Relaxed structures from a DFT study of P on O's site in CeO2 (Fm-3m)

They can include metastable forms and reference structures, such as a clean host or a free molecule. Learned potentials proposed many of the starting structures, and made any amorphous part.

A periodic cell (Ce20O39P, charge +2, net moment 1 μB), relaxed in DD-RSH-CAM:
60
Lattice="-2.7188 5.4377 8.1565 8.1565 5.4377 2.7188 -8.1565 5.4377 -2.7188" pbc="T T T"
O -3.99 4.085 -1.296
P -6.498 6.808 -1.335
O -4.889 6.831 -1.323
Ce -2.626 2.654 -0.012
Ce -0.013 5.467 0.022
Ce -2.73 8.185 0.07
Ce -5.343 5.112 0.262
O 1.362 4.198 1.303
O -4.008 6.7 1.344
O -1.316 6.823 1.344
O -4.1 9.451 1.346
O -1.402 9.497 1.29
O -1.359 4.117 1.399
O -6.762 6.782 1.442
O 1.391 6.8 1.37
O 4.103 6.808 1.371
O 1.381 9.417 1.374
O -4.003 3.937 1.457
Ce 2.729 5.438 2.691
Ce -5.47 8.145 2.702
Ce 0.036 8.131 2.705
Ce -2.676 10.868 2.691
Ce -0.119 2.899 2.826
Ce -2.699 5.478 2.757
O -1.343 6.822 4.037
O -1.34 9.563 4.004
O -1.375 4.129 4.125
O 1.331 4.078 4.074
O 4.166 6.724 4.077
O -4.081 6.815 4.054
O 1.408 6.756 4.108
O 6.943 6.798 4.055
O 1.377 9.419 4.122
O -9.522 9.548 4.078
O -4.073 9.518 4.078
O -6.788 9.55 4.08
O -4.021 12.19 4.079
O -1.361 12.31 4.07
Ce -2.674 8.168 5.398
Ce -5.364 10.756 5.383
Ce -0.009 10.988 5.365
Ce -2.766 13.598 5.437
Ce 0.022 5.497 5.48
Ce 2.797 8.048 5.483
O -1.319 6.869 6.691
O -1.331 9.637 6.685
O 1.417 9.633 6.705
O -4.065 6.746 6.759
O -4.01 9.467 6.796
O 4.092 9.504 6.838
O -4.363 12.21 6.798
O -1.474 12.295 6.801
O 1.315 12.289 6.822
O 1.443 6.855 6.853
Ce 0.066 8.473 7.882
Ce 2.723 10.922 8.124
Ce -0.012 13.597 8.183
O 1.407 9.521 9.453
O 4.083 9.479 9.514
Ce 5.349 10.741 10.743

A periodic cell (Ce20O39P, charge +1), relaxed in DD-RSH-CAM:
60
Lattice="-2.7188 5.4377 8.1565 8.1565 5.4377 2.7188 -8.1565 5.4377 -2.7188" pbc="T T T"
O -4.009 4.074 -1.302
P -6.483 6.81 -1.348
O -4.79 6.83 -1.323
Ce -2.631 2.659 -0.01
Ce -0.026 5.469 0.019
Ce -2.75 8.186 0.055
Ce -5.361 5.14 0.252
O 1.345 4.238 1.289
O -1.326 6.818 1.324
O -4.102 9.455 1.347
O -1.41 9.496 1.301
O -4.019 3.94 1.45
O -1.369 4.112 1.387
O -4.021 6.703 1.358
O 1.383 6.803 1.368
O 4.093 6.803 1.395
O 1.348 9.385 1.392
O -6.781 6.758 1.52
Ce 2.719 5.435 2.688
Ce -2.695 5.465 2.746
Ce -5.466 8.141 2.72
Ce 0.019 8.13 2.696
Ce -2.678 10.871 2.694
Ce -0.066 2.862 2.803
O -1.35 6.807 3.998
O -1.356 9.552 4.014
O -1.377 4.127 4.128
O 1.345 4.066 4.073
O 4.155 6.732 4.09
O -4.088 6.814 4.064
O 1.401 6.75 4.095
O 6.928 6.799 4.059
O 1.366 9.419 4.128
O -6.794 9.548 4.079
O -4.091 9.531 4.073
O -9.509 9.553 4.086
O -4.036 12.205 4.081
O -1.366 12.292 4.073
Ce -2.696 8.165 5.385
Ce -5.407 10.779 5.39
Ce -0.028 10.98 5.389
Ce -2.761 13.605 5.433
Ce 0.009 5.485 5.456
Ce 2.78 8.053 5.48
O -1.334 6.89 6.607
O -1.353 9.628 6.695
O 1.415 9.631 6.718
O -4.075 6.761 6.768
O 1.422 6.853 6.832
O -4.028 9.477 6.789
O 4.09 9.508 6.827
O -4.374 12.215 6.784
O -1.476 12.295 6.802
O 1.312 12.288 6.868
Ce 0.058 8.448 7.891
Ce 2.728 10.922 8.148
Ce -2.763 16.203 8.051
Ce -0.018 13.598 8.198
O 1.401 9.528 9.46
O 4.085 9.477 9.504

A periodic cell (Ce20O39P, net moment 1 μB), relaxed in DD-RSH-CAM:
60
Lattice="-2.7188 5.4377 8.1565 8.1565 5.4377 2.7188 -8.1565 5.4377 -2.7188" pbc="T T T"
P -6.796 6.797 -1.363
O -4.068 6.78 -1.351
O -4.034 4.046 -1.311
Ce -2.65 2.656 0.004
Ce 0.013 5.444 0.016
Ce -2.788 8.093 -0.012
Ce -5.319 5.253 0.139
O -1.363 6.796 1.315
O -4.112 9.466 1.335
O -1.404 9.484 1.304
O -4.022 3.998 1.398
O -1.366 4.104 1.412
O 1.359 4.223 1.356
O -4.07 6.732 1.388
O 1.359 6.8 1.356
O 4.082 6.796 1.396
O 1.359 9.381 1.356
O -6.812 6.835 1.535
Ce 2.705 5.444 2.696
Ce -2.712 5.482 2.744
Ce -5.466 8.176 2.744
Ce 0.015 8.156 2.682
Ce -2.714 10.86 2.687
Ce -0.102 2.904 2.868
O -1.36 6.836 3.995
O -1.343 9.565 4.039
O 1.323 4.12 4.112
O -1.396 4.153 4.137
O -4.078 6.824 4.075
O 1.366 6.807 4.077
O 4.092 6.757 4.093
O 6.785 6.779 4.063
O -9.559 9.5 4.07
O -4.079 9.532 4.075
O 1.402 9.5 4.08
O -6.814 9.565 4.11
O -4.078 12.223 4.075
O -1.393 12.297 4.08
Ce 2.762 8.111 5.436
Ce -2.691 8.176 5.405
Ce 0.002 10.951 5.398
Ce -2.762 13.549 5.433
Ce -0.003 5.513 5.47
Ce -5.443 10.86 5.463
O -1.344 6.837 6.614
O 1.396 9.592 6.731
O -4.087 6.732 6.763
O 1.392 6.86 6.789
O -4.045 9.466 6.814
O 4.078 9.52 6.794
O -1.323 9.559 6.757
O -4.093 12.195 6.776
O -1.366 12.245 6.791
O 1.359 12.274 6.874
Ce 0.101 8.342 8
Ce -2.839 16.128 8.012
Ce 2.711 10.92 8.125
Ce -0.016 13.594 8.187
O 4.021 9.436 9.47
O 1.365 9.541 9.457

A periodic cell (Ce20O39P, charge -1), relaxed in DD-RSH-CAM:
60
Lattice="-2.7188 5.4377 8.1565 8.1565 5.4377 2.7188 -8.1565 5.4377 -2.7188" pbc="T T T"
P -6.798 6.801 -1.362
O -4.05 4.054 -1.328
Ce -2.689 2.664 0.007
Ce 0.03 5.437 0.011
Ce -2.749 8.102 -0.013
Ce -5.325 5.301 0.102
O -1.361 6.795 1.314
O -4.103 9.478 1.343
O -1.389 9.492 1.322
O -4.024 4.011 1.393
O -1.363 4.103 1.399
O 1.359 4.229 1.356
O -4.069 6.748 1.386
O 1.359 6.8 1.356
O 4.08 6.795 1.398
O 1.359 9.371 1.355
O -6.807 6.823 1.546
Ce 2.689 5.437 2.702
Ce -2.714 5.475 2.738
Ce -5.468 8.169 2.737
Ce 0.013 8.164 2.686
Ce -2.74 10.869 2.685
Ce -0.105 2.862 2.828
O -1.381 6.835 3.989
O 1.324 4.108 4.104
O -1.397 4.152 4.129
O -4.078 6.814 4.074
O 1.318 6.805 4.077
O 3.992 6.766 4.096
O 6.606 6.778 4.065
O -9.559 9.497 4.072
O -4.079 9.519 4.075
O 1.401 9.498 4.078
O -6.811 9.56 4.099
O -1.347 9.56 4.05
O -4.078 12.223 4.075
O -1.389 12.29 4.085
Ce 2.741 8.125 5.43
Ce -2.688 8.169 5.413
Ce 0.01 10.936 5.405
Ce -2.742 13.563 5.439
Ce -0.011 5.498 5.464
Ce -5.416 10.868 5.465
O -1.35 6.822 6.603
O 1.396 9.59 6.74
O -4.088 6.748 6.765
O 1.388 6.852 6.785
O -4.054 9.479 6.807
O -1.325 9.546 6.765
O 4.078 9.519 6.794
O -6.607 12.215 6.804
O -3.992 12.203 6.773
O -1.318 12.242 6.791
O 1.38 12.272 6.88
Ce 0.105 8.299 8.04
Ce -2.832 16.176 8.048
Ce 2.714 10.913 8.131
Ce -0.014 13.601 8.183
O 4.024 9.448 9.475
O 1.362 9.539 9.47

A periodic cell (Ce20O39P, net moment 1 μB), relaxed in DD-RSH-CAM:
60
Lattice="-2.7188 5.4377 8.1565 8.1565 5.4377 2.7188 -8.1565 5.4377 -2.7188" pbc="T T T"
P -6.496 6.822 -1.344
O -4.807 6.902 -1.275
Ce -2.627 2.663 -0.003
Ce -0.017 5.472 0.024
Ce -2.764 8.172 0.045
Ce -5.373 5.146 0.241
O 1.387 4.235 1.266
O -1.334 6.829 1.315
O -4.114 9.434 1.329
O -1.429 9.486 1.305
O -4.015 6.696 1.354
O 1.363 6.804 1.378
O 1.326 9.378 1.399
O -4.069 3.98 1.498
O -1.313 4.161 1.452
O -6.773 6.758 1.509
Ce 2.72 5.434 2.677
Ce -2.699 5.462 2.746
Ce -5.463 8.142 2.708
Ce 0.008 8.126 2.696
Ce -2.676 10.866 2.694
Ce -0.072 2.85 2.821
O -4.097 6.83 4.039
O -1.367 6.8 3.993
O -6.784 9.538 4.043
O -4.087 9.532 4.045
O -1.358 9.547 4.016
O 1.341 4.073 4.056
O 4.094 6.679 4.141
O 7.005 6.733 4.129
O 1.374 6.758 4.104
O 1.349 9.422 4.122
O -9.498 9.559 4.104
O -4.017 12.216 4.095
O -1.363 12.29 4.1
O -1.38 4.118 4.161
Ce -2.686 8.164 5.388
Ce -5.387 10.773 5.381
Ce -0.016 10.975 5.391
Ce -2.764 13.607 5.442
Ce 0.012 5.485 5.459
Ce 2.782 8.052 5.475
O -1.278 6.917 6.599
O -3.995 6.691 6.703
O -3.967 9.527 6.732
O -1.322 9.637 6.695
O 1.426 9.624 6.709
O 1.447 6.844 6.85
O -6.795 9.585 6.778
O -4.382 12.213 6.785
O -1.48 12.301 6.816
O 1.311 12.286 6.848
O 4.095 9.514 6.851
Ce 0.07 8.444 7.89
Ce 2.739 10.919 8.145
Ce -2.768 16.186 8.07
Ce -0.012 13.602 8.194
O 1.429 9.532 9.449
O 4.095 9.447 9.525
O 1.318 12.203 9.499

A periodic cell (Ce20O39P, net moment 1 μB), relaxed in DD-RSH-CAM:
60
Lattice="-2.7188 5.4377 8.1565 8.1565 5.4377 2.7188 -8.1565 5.4377 -2.7188" pbc="T T T"
O -3.976 3.957 -1.322
O -3.88 6.677 -1.278
P -6.813 6.772 -1.058
Ce -2.672 2.619 -0.016
Ce 0.023 5.468 0.008
Ce -2.74 8.109 0.013
Ce -5.171 5.15 0.07
O -6.881 6.693 0.63
O -1.403 4.172 1.349
O 1.319 4.216 1.326
O -1.337 9.521 1.341
O -3.99 3.97 1.426
O 4.053 4.035 1.377
O -4.131 6.75 1.447
O -1.385 6.836 1.374
O 1.341 6.79 1.363
O 1.452 9.359 1.387
O -4.043 9.494 1.372
Ce 2.681 5.43 2.707
Ce 0.042 8.16 2.72
Ce -2.708 10.89 2.693
Ce -0.241 3.011 2.784
Ce -2.756 5.542 2.782
Ce -5.381 8.259 2.77
O 4.028 6.746 4.03
O 1.376 6.829 4.037
O -1.329 9.598 4.043
O 1.378 4.009 4.08
O -1.498 4.177 4.087
O -4.095 6.816 4.139
O 6.648 6.836 4.102
O -1.422 6.915 4.094
O -9.608 9.433 4.125
O -4.045 9.5 4.069
O 1.426 9.5 4.147
O -4.039 12.201 4.06
O -1.354 12.336 4.141
O -6.732 9.504 4.189
Ce -0.045 10.86 5.393
Ce 0.004 5.494 5.53
Ce 2.731 8.113 5.458
Ce -2.694 8.165 5.48
Ce -5.388 10.867 5.47
Ce -2.746 13.57 5.457
O 1.371 12.256 6.493
O -1.305 9.545 6.728
O -4.099 6.742 6.794
O -4.016 9.484 6.798
O 4.025 9.518 6.813
O 1.351 9.584 6.814
O -3.993 12.231 6.79
O -1.315 12.203 6.822
O 1.454 6.903 6.881
O -1.41 6.861 7.005
Ce 0.086 8.283 8.108
Ce 2.714 10.863 8.112
Ce -0.024 13.56 8.14
Ce -2.821 16.182 8.084
O 1.341 12.169 9.396
O 3.995 9.476 9.495
